Relaxed structures: SnGe2SeTe2

One point defect at a time was put into SnGe2SeTe2: Ge vacancy (next to 3 Se and 3 Te); Te-on-Ge antisite (next to 6 Te). The perfect cell has 24 atoms. Its lattice was held, and the atoms relaxed.

SnGe2SeTe2 (P3m1), relaxed in rev-vdW-DF2 (VASP):
{"group": "P3m1", "cell": {"a": 4.221, "c": 10.777}, "sites": [["Ge", "1a", 0, 0, 0.3317], ["Ge", "1c", "2/3", "1/3", 0.6634], ["Se", "1c", "2/3", "1/3", 0.1539], ["Sn", "1b", "1/3", "2/3", 0.0166], ["Te", "1a", 0, 0, 0.8013], ["Te", "1b", "1/3", "2/3", 0.4701]]}

SnGe2SeTe2 (P3m1), relaxed in LDA (CP2K):
{"group": "P3m1", "cell": {"a": 4.146, "c": 10.525}, "sites": [["Ge", "1b", "1/3", "2/3", 0.6703], ["Ge", "1c", "2/3", "1/3", 0.337], ["Se", "1c", "2/3", "1/3", 0.8451], ["Sn", "1a", 0, 0, 0.9829], ["Te", "1a", 0, 0, 0.5302], ["Te", "1b", "1/3", "2/3", 0.1975]]}

A neutral Ge vacancy (next to 3 Se and 3 Te) in SnGe2SeTe2 (P3m1), 24-atom cell, relaxed in rev-vdW-DF2 (VASP):
{"group": "P3m1", "cell": {"a": 8.442, "c": 10.777}, "sites": [["Ge", "1c", "2/3", "1/3", 0.6166], ["Ge", "3d", 0.1642, 0.3284, 0.6702], ["Ge", "3d", 0.3374, 0.1687, 0.3374], ["Se", "1c", "2/3", "1/3", 0.1569], ["Se", "3d", 0.1652, 0.3304, 0.1531], ["Sn", "1a", 0, 0, 0.0043], ["Sn", "3d", 0.0011, 0.5006, 0.0192], ["Te", "1a", 0, 0, 0.473], ["Te", "1b", "1/3", "2/3", 0.8065], ["Te", "3d", 0.0054, 0.5027, 0.4692], ["Te", "3d", 0.3393, 0.1697, 0.804]]}

A neutral Ge vacancy (next to 3 Se and 3 Te) in SnGe2SeTe2 (P3m1), 24-atom cell, relaxed in LDA (CP2K):
{"group": "P3m1", "cell": {"a": 8.291, "c": 10.525}, "sites": [["Ge", "1b", "1/3", "2/3", 0.6173], ["Ge", "3d", 0.0027, 0.5013, 0.3346], ["Ge", "3d", 0.3372, 0.1686, 0.6694], ["Se", "1b", "1/3", "2/3", 0.1582], ["Se", "3d", 0.3394, 0.1697, 0.154], ["Sn", "1c", "2/3", "1/3", 0.0031], ["Sn", "3d", 0.1664, 0.3327, 0.0198], ["Te", "1a", 0, 0, 0.8083], ["Te", "1c", "2/3", "1/3", 0.4728], ["Te", "3d", 0.0067, 0.5033, 0.805], ["Te", "3d", 0.1639, 0.3278, 0.4695]]}

A neutral Te-on-Ge antisite (next to 6 Te) in SnGe2SeTe2 (P3m1), 24-atom cell, spin-polarized, relaxed in rev-vdW-DF2 (VASP):
{"group": "P3m1", "cell": {"a": 8.442, "c": 10.777}, "sites": [["Ge", "1c", "2/3", "1/3", 0.3133], ["Ge", "3d", 0.1683, 0.3367, 0.3296], ["Ge", "3d", 0.5001, 0.0002, 0.6654], ["Se", "1a", 0, 0, 0.1566], ["Se", "3d", 0.502, 0.0039, 0.1569], ["Sn", "1b", "1/3", "2/3", 0.0131], ["Sn", "3d", 0.3325, 0.1663, 0.0183], ["Te", "1a", 0, 0, 0.6474], ["Te", "1b", "1/3", "2/3", 0.4721], ["Te", "1c", "2/3", "1/3", 0.8047], ["Te", "3d", 0.1744, 0.3488, 0.8121], ["Te", "3d", 0.3417, 0.1709, 0.4646]]}

A neutral Te-on-Ge antisite (next to 6 Te) in SnGe2SeTe2 (P3m1), 24-atom cell, spin-polarized, relaxed in LDA (CP2K):
{"group": "P3m1", "cell": {"a": 8.291, "c": 10.525}, "sites": [["Ge", "1c", "2/3", "1/3", 0.3105], ["Ge", "3d", 0.1686, 0.3372, 0.3274], ["Ge", "3d", 0.5003, 0.0005, 0.6652], ["Se", "1a", 0, 0, 0.1571], ["Se", "3d", 0.5018, 0.0037, 0.1578], ["Sn", "1b", "1/3", "2/3", 0.0132], ["Sn", "3d", 0.3324, 0.1662, 0.0183], ["Te", "1a", 0, 0, 0.6473], ["Te", "1b", "1/3", "2/3", 0.4719], ["Te", "1c", "2/3", "1/3", 0.8058], ["Te", "3d", 0.1746, 0.3491, 0.8149], ["Te", "3d", 0.343, 0.1715, 0.4638]]}
